Relaxed structures: PbZnSe2

In PbZnSe2, every Zn atom was replaced by Mg or Cd. Each began in the structure of PbZnSe2, and the atoms and the lattice relaxed within its symmetry.

PbZnSe2 (Pmmn), relaxed in vdW-DF3-opt2 (Quantum ESPRESSO):
{"group": "Pmmn", "origin": 2, "cell": {"a": 4.256, "b": 4.285, "c": 11.783}, "sites": [["Pb", "2a", 0.25, 0.25, 0.8735], ["Se", "2a", 0.25, 0.25, 0.1146], ["Se", "2b", 0.25, 0.75, 0.3812], ["Zn", "2a", 0.25, 0.25, 0.4977]]}

PbZnSe2 (Pmmn), relaxed in LDA (GPAW):
{"group": "Pmmn", "origin": 2, "cell": {"a": 4.164, "b": 4.195, "c": 11.516}, "sites": [["Pb", "2a", 0.25, 0.25, 0.871], ["Se", "2a", 0.25, 0.25, 0.1134], ["Se", "2b", 0.25, 0.75, 0.3805], ["Zn", "2a", 0.25, 0.25, 0.4979]]}

PbZnSe2 (Pmmn), relaxed in r2SCAN+rVV10 (VASP):
{"group": "Pmmn", "origin": 2, "cell": {"a": 4.242, "b": 4.283, "c": 11.879}, "sites": [["Pb", "2a", 0.25, 0.25, 0.8748], ["Se", "2a", 0.25, 0.25, 0.112], ["Se", "2b", 0.25, 0.75, 0.3844], ["Zn", "2a", 0.25, 0.25, 0.4978]]}

PbZnSe2 (Pmmn), relaxed in sX-LDA (VASP):
{"group": "Pmmn", "origin": 2, "cell": {"a": 4.222, "b": 4.278, "c": 11.724}, "sites": [["Pb", "2a", 0.25, 0.25, 0.8754], ["Se", "2a", 0.25, 0.25, 0.1129], ["Se", "2b", 0.25, 0.75, 0.3835], ["Zn", "2a", 0.25, 0.25, 0.4976]]}

PbMgSe2 (Pmmn), relaxed in vdW-DF3-opt2 (Quantum ESPRESSO):
{"group": "Pmmn", "origin": 2, "cell": {"a": 4.333, "b": 4.504, "c": 11.805}, "sites": [["Mg", "2a", 0.25, 0.25, 0.4921], ["Pb", "2a", 0.25, 0.25, 0.8807], ["Se", "2a", 0.25, 0.25, 0.119], ["Se", "2b", 0.25, 0.75, 0.3847]]}

PbMgSe2 (Pmmn), relaxed in LDA (GPAW):
{"group": "Pmmn", "origin": 2, "cell": {"a": 4.24, "b": 4.425, "c": 11.491}, "sites": [["Mg", "2a", 0.25, 0.25, 0.4914], ["Pb", "2a", 0.25, 0.25, 0.8787], ["Se", "2a", 0.25, 0.25, 0.1195], ["Se", "2b", 0.25, 0.75, 0.3815]]}

PbCdSe2 (Pmmn), relaxed in vdW-DF3-opt2 (Quantum ESPRESSO):
{"group": "Pmmn", "origin": 2, "cell": {"a": 4.363, "b": 4.446, "c": 12.038}, "sites": [["Cd", "2a", 0.25, 0.25, 0.4952], ["Pb", "2a", 0.25, 0.25, 0.8814], ["Se", "2a", 0.25, 0.25, 0.116], ["Se", "2b", 0.25, 0.75, 0.365]]}

PbCdSe2 (Pmmn), relaxed in LDA (GPAW):
{"group": "Pmmn", "origin": 2, "cell": {"a": 4.261, "b": 4.338, "c": 11.715}, "sites": [["Cd", "2a", 0.25, 0.25, 0.4956], ["Pb", "2a", 0.25, 0.25, 0.8788], ["Se", "2a", 0.25, 0.25, 0.1161], ["Se", "2b", 0.25, 0.75, 0.3632]]}

PbCdSe2 (Pmmn), relaxed in r2SCAN+rVV10 (VASP):
{"group": "Pmmn", "origin": 2, "cell": {"a": 4.361, "b": 4.446, "c": 12.086}, "sites": [["Cd", "2a", 0.25, 0.25, 0.4954], ["Pb", "2a", 0.25, 0.25, 0.8817], ["Se", "2a", 0.25, 0.25, 0.1132], ["Se", "2b", 0.25, 0.75, 0.3684]]}

PbCdSe2 (Pmmn), relaxed in sX-LDA (VASP):
{"group": "Pmmn", "origin": 2, "cell": {"a": 4.328, "b": 4.422, "c": 11.88}, "sites": [["Cd", "2a", 0.25, 0.25, 0.495], ["Pb", "2a", 0.25, 0.25, 0.8806], ["Se", "2a", 0.25, 0.25, 0.114], ["Se", "2b", 0.25, 0.75, 0.3688]]}

PbCdSe2 (Pmmn), held on the lattice of PbZnSe2, relaxed in rev-vdW-DF2 (VASP):
{"group": "Pmmn", "origin": 2, "cell": {"a": 4.268, "b": 4.302, "c": 11.849}, "sites": [["Cd", "2a", 0.25, 0.25, 0.4959], ["Pb", "2a", 0.25, 0.25, 0.8763], ["Se", "2a", 0.25, 0.25, 0.1157], ["Se", "2b", 0.25, 0.75, 0.3583]]}

PbCdSe2 (Pmmn), held on the lattice of PbZnSe2, relaxed in vdW-DF3-opt2 (Quantum ESPRESSO):
{"group": "Pmmn", "origin": 2, "cell": {"a": 4.256, "b": 4.286, "c": 11.776}, "sites": [["Cd", "2a", 0.25, 0.25, 0.4958], ["Pb", "2a", 0.25, 0.25, 0.8756], ["Se", "2a", 0.25, 0.25, 0.1157], ["Se", "2b", 0.25, 0.75, 0.3575]]}

PbCdSe2 (Pmmn), held on the lattice of PbZnSe2, relaxed in LDA (GPAW):
{"group": "Pmmn", "origin": 2, "cell": {"a": 4.165, "b": 4.195, "c": 11.516}, "sites": [["Cd", "2a", 0.25, 0.25, 0.4962], ["Pb", "2a", 0.25, 0.25, 0.8735], ["Se", "2a", 0.25, 0.25, 0.1153], ["Se", "2b", 0.25, 0.75, 0.3565]]}

PbCdSe2 (Pmmn), held on the lattice of PbZnSe2, relaxed in r2SCAN+rVV10 (VASP):
{"group": "Pmmn", "origin": 2, "cell": {"a": 4.244, "b": 4.282, "c": 11.877}, "sites": [["Cd", "2a", 0.25, 0.25, 0.4962], ["Pb", "2a", 0.25, 0.25, 0.8761], ["Se", "2a", 0.25, 0.25, 0.1125], ["Se", "2b", 0.25, 0.75, 0.3609]]}
